Crystal record: TiRu5Al4 (P4/mmm)

The starting structure is a calculated one from the Alexandria database (agm006110747).

Method
Our DFT code relaxed the cell in r2SCAN, with our DFT code's soft PAW datasets, plane waves to 500 eV, Gaussian smearing of 0.1 eV. That geometry also served for the hybrid HSE06 (our DFT code). A copy was also relaxed with PBEsol (our DFT code) and the machine-learned potential PET-OMAD-S.

Computing times, on virtual CPUs of a shared AMD EPYC server
Method | k-points | One run
r2SCAN (our DFT code) | 10×10×2 | 39 s on 1 CPU
r2SCAN (VASP) | 10×10×2 | not given
PBEsol (our DFT code) | 10×10×2 | 26 s on 1 CPU
r2SCAN (our DFT code, second run) | 10×10×2 | 88 s on 1 CPU
OFR2 (VASP) | 10×10×2 | not given
HSE06 (our DFT code) | 10×10×2 | 52 s on 4 CPUs
HISS (our DFT code) | 10×10×2 | 61 s on 4 CPUs
PET-OMAD-S | n/a | under 1 s on 1 CPU
One run is the wall time to compute the 10-atom cell from scratch, at fixed geometry with those k-points, plus any analysis of its bands, orbitals and charges, which differs between methods.

HSE06 tends to make a metal's bands too wide and its moments too large, so a GGA is often nearer to measurement. The density of states is a broadened average over interpolated bands, and can be 20% or more from the value at the Fermi level itself.

Structure
data_TiRu5Al4
_symmetry_space_group_name_H-M 'P4/mmm'
_symmetry_Int_Tables_number 123
_cell_length_a 3.006
_cell_length_b 3.006
_cell_length_c 14.949
_cell_angle_alpha 90
_cell_angle_beta 90
_cell_angle_gamma 90
loop_
_atom_site_label
_atom_site_fract_x
_atom_site_fract_y
_atom_site_fract_z
Al1 0 0 0.2027
Al2 0 0 0.4004
Ti1 0 0 0
Ru1 0.5 0.5 0.5
Ru2 0.5 0.5 0.1016
Ru3 0.5 0.5 0.3007

Stability
At 0 K, PBEsol finds no imaginary vibration at the zone centre.

Properties
Property | r2SCAN | HSE06 | PBEsol | PET-OMAD-S
Formation energy (eV/atom) | −0.758 | n/a | −0.669 | −0.674
Volume per atom (Å³) | 13.51 | n/a | 13.39 | 13.34
Bulk modulus (GPa) | n/a | n/a | 222 | 205
Density of states at E_F (states/eV per atom) | 0.69 | 0.54 | 0.72 | n/a
Shear modulus (GPa) | n/a | n/a | 109 | 100
Debye temperature from elasticity (K) | n/a | n/a | 509 | 488
Highest phonon at Γ (cm⁻¹) | n/a | n/a | 352 | 351

It has no band gap in r2SCAN, and the states at the Fermi level are mainly Ru d. It has none in HSE06 or HISS either.